Relaxed structures: Ga4PAsSb2

In Ga4PAsSb2 at 1 GPa, every Ga atom was replaced by B, Al or In. Each began in the structure of Ga4PAsSb2, and the atoms and the lattice relaxed at 1 GPa within its symmetry.

Ga4PAsSb2 (Amm2), at 1 GPa, relaxed in r2SCAN (VASP):
{"group": "Amm2", "cell": {"a": 4.116, "b": 8.226, "c": 11.652}, "sites": [["As", "2a", 0, 0, 0.8744], ["Ga", "2b", 0.5, 0, 0.4872], ["Ga", "2b", 0.5, 0, 0.991], ["Ga", "4d", 0, 0.244, 0.261], ["P", "2a", 0, 0, 0.3754], ["Sb", "4e", 0.5, 0.25, 0.6251]]}

Ga4PAsSb2 (Amm2), at 1 GPa, relaxed in TPSS (VASP):
{"group": "Amm2", "cell": {"a": 4.136, "b": 8.269, "c": 11.706}, "sites": [["As", "2a", 0, 0, 0.8739], ["Ga", "2b", 0.5, 0, 0.4879], ["Ga", "2b", 0.5, 0, 0.9908], ["Ga", "4d", 0, 0.2434, 0.2608], ["P", "2a", 0, 0, 0.3758], ["Sb", "4e", 0.5, 0.2496, 0.1251]]}

Ga4PAsSb2 (Amm2), at 1 GPa, relaxed in B3PW91 (VASP):
{"group": "Amm2", "cell": {"a": 4.126, "b": 8.249, "c": 11.683}, "sites": [["As", "2a", 0, 0, 0.8744], ["Ga", "2b", 0.5, 0, 0.4875], ["Ga", "2b", 0.5, 0, 0.991], ["Ga", "4d", 0, 0.244, 0.2608], ["P", "2a", 0, 0, 0.3755], ["Sb", "4e", 0.5, 0.2499, 0.1251]]}

B4PAsSb2 (Amm2), at 1 GPa, relaxed in r2SCAN (VASP):
{"group": "Amm2", "cell": {"a": 3.489, "b": 6.978, "c": 9.955}, "sites": [["As", "2a", 0, 0, 0.8754], ["B", "2b", 0.5, 0, 0.4831], ["B", "2b", 0.5, 0, 0.9893], ["B", "4d", 0, 0.2416, 0.2638], ["P", "2a", 0, 0, 0.3743], ["Sb", "4e", 0.5, 0.2493, 0.1251]]}

B4PAsSb2 (Amm2), at 1 GPa, relaxed in PBEsol (VASP):
{"group": "Amm2", "cell": {"a": 3.477, "b": 6.954, "c": 9.918}, "sites": [["As", "2a", 0, 0, 0.8753], ["B", "2b", 0.5, 0, 0.4826], ["B", "2b", 0.5, 0, 0.9891], ["B", "4d", 0, 0.2415, 0.2642], ["P", "2a", 0, 0, 0.3744], ["Sb", "4e", 0.5, 0.2495, 0.1251]]}

B4PAsSb2 (Amm2), at 1 GPa, relaxed in TPSS (VASP):
{"group": "Amm2", "cell": {"a": 3.497, "b": 6.995, "c": 9.986}, "sites": [["As", "2a", 0, 0, 0.8753], ["B", "2b", 0.5, 0, 0.4828], ["B", "2b", 0.5, 0, 0.9893], ["B", "4d", 0, 0.241, 0.264], ["P", "2a", 0, 0, 0.3744], ["Sb", "4e", 0.5, 0.2493, 0.1251]]}

B4PAsSb2 (Amm2), at 1 GPa, relaxed in HSE06 (VASP):
{"group": "Amm2", "cell": {"a": 3.474, "b": 6.949, "c": 9.916}, "sites": [["As", "2a", 0, 0, 0.8753], ["B", "2b", 0.5, 0, 0.4834], ["B", "2b", 0.5, 0, 0.9893], ["B", "4d", 0, 0.2419, 0.2637], ["P", "2a", 0, 0, 0.3744], ["Sb", "4e", 0.5, 0.2493, 0.1251]]}

B4PAsSb2 (Amm2), at 1 GPa, relaxed in B3PW91 (VASP):
{"group": "Amm2", "cell": {"a": 3.483, "b": 6.968, "c": 9.943}, "sites": [["As", "2a", 0, 0, 0.8754], ["B", "2b", 0.5, 0, 0.4835], ["B", "2b", 0.5, 0, 0.9895], ["B", "4d", 0, 0.2418, 0.2636], ["P", "2a", 0, 0, 0.3743], ["Sb", "4e", 0.5, 0.2493, 0.1251]]}

B4PAsSb2 (Amm2), at 1 GPa, relaxed in LDA (SIESTA):
{"group": "Amm2", "cell": {"a": 3.472, "b": 6.945, "c": 9.893}, "sites": [["As", "2a", 0, 0, 0.8753], ["B", "2b", 0.5, 0, 0.4832], ["B", "2b", 0.5, 0, 0.9899], ["B", "4d", 0, 0.2416, 0.2635], ["P", "2a", 0, 0, 0.3744], ["Sb", "4e", 0.5, 0.2495, 0.1251]]}

Al4PAsSb2 (Amm2), at 1 GPa, relaxed in r2SCAN (VASP):
{"group": "Amm2", "cell": {"a": 4.133, "b": 8.263, "c": 11.714}, "sites": [["Al", "2b", 0.5, 0, 0.486], ["Al", "2b", 0.5, 0, 0.99], ["Al", "4d", 0, 0.2444, 0.262], ["As", "2a", 0, 0, 0.8744], ["P", "2a", 0, 0, 0.3755], ["Sb", "4e", 0.5, 0.2495, 0.6251]]}

Al4PAsSb2 (Amm2), at 1 GPa, relaxed in PBEsol (VASP):
{"group": "Amm2", "cell": {"a": 4.13, "b": 8.255, "c": 11.687}, "sites": [["Al", "2b", 0.5, 0, 0.4858], ["Al", "2b", 0.5, 0, 0.9899], ["Al", "4d", 0, 0.244, 0.2621], ["As", "2a", 0, 0, 0.8741], ["P", "2a", 0, 0, 0.3757], ["Sb", "4e", 0.5, 0.2494, 0.6251]]}

Al4PAsSb2 (Amm2), at 1 GPa, relaxed in TPSS (VASP):
{"group": "Amm2", "cell": {"a": 4.15, "b": 8.296, "c": 11.754}, "sites": [["Al", "2b", 0.5, 0, 0.486], ["Al", "2b", 0.5, 0, 0.99], ["Al", "4d", 0, 0.2439, 0.262], ["As", "2a", 0, 0, 0.8742], ["P", "2a", 0, 0, 0.3757], ["Sb", "4e", 0.5, 0.2496, 0.6251]]}

Al4PAsSb2 (Amm2), at 1 GPa, relaxed in HSE06 (VASP):
{"group": "Amm2", "cell": {"a": 4.127, "b": 8.255, "c": 11.705}, "sites": [["Al", "2b", 0.5, 0, 0.4863], ["Al", "2b", 0.5, 0, 0.9902], ["Al", "4d", 0, 0.2443, 0.2618], ["As", "2a", 0, 0, 0.8743], ["P", "2a", 0, 0, 0.3756], ["Sb", "4e", 0.5, 0.2496, 0.625]]}

Al4PAsSb2 (Amm2), at 1 GPa, relaxed in B3PW91 (VASP):
{"group": "Amm2", "cell": {"a": 4.135, "b": 8.268, "c": 11.71}, "sites": [["Al", "2b", 0.5, 0, 0.4863], ["Al", "2b", 0.5, 0, 0.9902], ["Al", "4d", 0, 0.2443, 0.2618], ["As", "2a", 0, 0, 0.8743], ["P", "2a", 0, 0, 0.3756], ["Sb", "4e", 0.5, 0.2496, 0.6251]]}

Al4PAsSb2 (Amm2), at 1 GPa, relaxed in LDA (SIESTA):
{"group": "Amm2", "cell": {"a": 4.111, "b": 8.216, "c": 11.632}, "sites": [["Al", "2b", 0.5, 0, 0.4862], ["Al", "2b", 0.5, 0, 0.9905], ["Al", "4d", 0, 0.2444, 0.2616], ["As", "2a", 0, 0, 0.8743], ["P", "2a", 0, 0, 0.3756], ["Sb", "4e", 0.5, 0.2494, 0.6251]]}

In4PAsSb2 (Amm2), at 1 GPa, relaxed in r2SCAN (VASP):
{"group": "Amm2", "cell": {"a": 4.413, "b": 8.826, "c": 12.498}, "sites": [["As", "2a", 0, 0, 0.8741], ["In", "2b", 0.5, 0, 0.4878], ["In", "2b", 0.5, 0, 0.9913], ["In", "4d", 0, 0.2446, 0.2605], ["P", "2a", 0, 0, 0.3757], ["Sb", "4e", 0.5, 0.2495, 0.625]]}

In4PAsSb2 (Amm2), at 1 GPa, relaxed in PBEsol (VASP):
{"group": "Amm2", "cell": {"a": 4.392, "b": 8.784, "c": 12.439}, "sites": [["As", "2a", 0, 0, 0.874], ["In", "2b", 0.5, 0, 0.4875], ["In", "2b", 0.5, 0, 0.9914], ["In", "4d", 0, 0.2442, 0.2606], ["P", "2a", 0, 0, 0.3758], ["Sb", "4e", 0.5, 0.2494, 0.625]]}

In4PAsSb2 (Amm2), at 1 GPa, relaxed in TPSS (VASP):
{"group": "Amm2", "cell": {"a": 4.444, "b": 8.886, "c": 12.577}, "sites": [["As", "2a", 0, 0, 0.8739], ["In", "2b", 0.5, 0, 0.4882], ["In", "2b", 0.5, 0, 0.9913], ["In", "4d", 0, 0.2443, 0.2603], ["P", "2a", 0, 0, 0.3759], ["Sb", "4e", 0.5, 0.2498, 0.625]]}

In4PAsSb2 (Amm2), at 1 GPa, relaxed in HSE06 (VASP):
{"group": "Amm2", "cell": {"a": 4.405, "b": 8.81, "c": 12.484}, "sites": [["As", "2a", 0, 0, 0.8742], ["In", "2b", 0.5, 0, 0.4881], ["In", "2b", 0.5, 0, 0.9914], ["In", "4d", 0, 0.2446, 0.2603], ["P", "2a", 0, 0, 0.3757], ["Sb", "4e", 0.5, 0.2497, 0.625]]}

In4PAsSb2 (Amm2), at 1 GPa, relaxed in B3PW91 (VASP):
{"group": "Amm2", "cell": {"a": 4.41, "b": 8.845, "c": 12.525}, "sites": [["As", "2a", 0, 0, 0.8739], ["In", "2b", 0.5, 0, 0.4879], ["In", "2b", 0.5, 0, 0.9917], ["In", "4d", 0, 0.2445, 0.2608], ["P", "2a", 0, 0, 0.3754], ["Sb", "4e", 0.5, 0.2495, 0.6247]]}

In4PAsSb2 (Amm2), at 1 GPa, relaxed in LDA (SIESTA):
{"group": "Amm2", "cell": {"a": 4.372, "b": 8.742, "c": 12.373}, "sites": [["As", "2a", 0, 0, 0.8742], ["In", "2b", 0.5, 0, 0.4878], ["In", "2b", 0.5, 0, 0.9918], ["In", "4d", 0, 0.2447, 0.2603], ["P", "2a", 0, 0, 0.3756], ["Sb", "4e", 0.5, 0.2493, 0.625]]}
